Crystal record: Mg2Pb5S4Se3 (R3m)

The starting structure is that of PbS (Fm-3m), with 2/7 of the Pb replaced by Mg and 3/7 of the S replaced by Se in one ordered arrangement.

Our DFT code relaxed the cell in PBEsol, with our DFT code's soft PAW datasets, plane waves to 420 eV, Gaussian smearing of 0.02 eV. A copy was also relaxed with the hybrid HSE06 (our DFT code) and the machine-learned potential PET-OMat-S.

Computing times, on virtual CPUs of a shared AMD EPYC server
Method | k-points | One run
PBEsol (our DFT code) | 7×7×7 | 2.4 min on 1 CPU
r2SCAN (our DFT code) | 7×7×7 | 1.7 min on 2 CPUs
HSE06 (our DFT code) | 4×4×4 | 1.8 min on 4 CPUs
HISS (our DFT code) | 4×4×4 | 96 s on 4 CPUs
HSE06 (VASP) | 4×4×4 | not given
PET-OMat-S | n/a | under 1 s on 1 CPU
One run is the wall time to compute the 14-atom cell from scratch, at fixed geometry with those k-points, plus any analysis of its bands, orbitals and charges, which differs between methods. Semilocal runs correct the energies, forces and stresses of HSE06 (our DFT code) and HISS (our DFT code) for a coarse k-mesh, and a single run's time leaves them out.

Spin-orbit coupling is left out of the properties listed below, though the crystal holds Pb. The formation energy's elemental references include the S8 molecule. The HSE06 k-mesh is coarse, which can put its gap about 0.1 eV off.

Property | Method and value
Band gap (eV) | PBEsol gives 0.23, HSE06 gives 0.81
Formation energy (eV/atom) | PBEsol gives −0.747, HSE06 gives −0.794, PET-OMat-S gives −0.736
Volume per atom (Å³) | PBEsol gives 24.51, HSE06 gives 25.16, PET-OMat-S gives 25.61
Bulk modulus (GPa) | PET-OMat-S gives 51

At 0 K, PET-OMat-S finds no imaginary vibration in a supercell of 56 atoms.

The crystal is trigonal (R3m). Its primitive cell in fractional coordinates:
a, b, c = 4.088, 4.088, 23.83 Å; α, β, γ = 94.92°, 94.92°, 60°
Mg 0.0001 0.0001 0.0003
Mg 0.8597 0.8597 0.579
S 0.9276 0.9276 0.7828
S 0.2111 0.2111 0.6333
S 0.7872 0.7872 0.3616
S 0.3516 0.3516 0.0547
Se 0.6457 0.6457 0.937
Se 0.5052 0.5052 0.5155
Se 0.0699 0.0699 0.2096
Pb 0.2858 0.2858 0.8573
Pb 0.5703 0.5703 0.7109
Pb 0.1453 0.1453 0.436
Pb 0.4299 0.4299 0.2898
Pb 0.7107 0.7107 0.1322